Magnetic moments of TbNiSn4 (Cmmm)

The starting structure is Materials Project mp-1208362.

Method
VASP relaxed the atoms and the lattice in PBE, with PBE PAW potentials (Ni_pv, Sn_d, Tb_3), a 520 eV cutoff, Gaussian smearing of 0.1 eV and 6×6×6 k-points along the computed cell's own vectors. The spins are collinear and spin–orbit coupling is left out, so no moment has an orbital part. An atom's moment is the part within a sphere round it, so the atoms' moments needn't add up to the cell's.

Computing times, on virtual CPUs of a shared server
Method | k-points | Work | Runs | Total CPU time
PBE (VASP) | 6×6×6 | 1 cell of 12 atoms, relaxed | 7 | 12 h
A total includes any relaxation, mostly from another method's geometry, and further runs for band edges, spin states, other properties or references, whose cells and meshes can differ.

A machine-learned potential finds that the relaxed structure, once disturbed, distorts and gains about 46 meV per atom or more. The 4f electrons of Tb are frozen in the core, as in Tb³⁺, so no computed moment includes theirs. By Hund's rules the free ion has 9 μB, from spin and orbit together, and a crystal's field can lower that. The PBE formation energy is against the pure elements, each relaxed by the same method, and has no fitted corrections. In a test on known compounds, such values lay typically 0.05 eV per atom from measured enthalpies, and over 0.18 in one case of ten. It doesn't show whether the crystal is stable against other compounds.

Structure
The crystal is orthorhombic, Cmmm (No. 65), with a = 4.413 Å, b = 28.725 Å, c = 4.486 Å. These and the sites are of the conventional cell, and the computed one has 12 atoms.

Element | Site | Position | Spin moment in PBE, without the 4f electrons of Tb (μB)
Ni | 4i | 0, 0.4479, 0 | 0.00
Sn | 4j | 0, 0.3919, 1/2 | 0.00
Sn | 4i | 0, 0.2854, 0 | 0.00
Sn | 4i | 0, 0.1088, 0 | 0.00
Sn | 2a | 0, 0, 0 | 0.00
Sn | 2c | 0, 1/2, 1/2 | 0.00
Tb | 4j | 0, 0.1932, 1/2 | 0.00

Results
Net spin moment of the 12-atom cell, without the 4f electrons of Tb: PBE gives 0.00 μB
Formation energy: PBE gives −0.354 eV/atom
Volume: PBE gives 23.70 Å³ per atom

In PBE the state given has no atom with a moment of 0.1 μB or more, and no gap or one of under 0.1 eV. Its spins started with sizes of 1.5 μB on Ni. The crystal was first relaxed from a start with parallel spins, and two other patterns of signs were then tried at that geometry. Both ended with much the same moments as the first. An order that wasn't tried may lie lower. The relaxation kept the symmetry of the atoms and their starting spins. Any distortions of under 0.02 Å were then averaged out.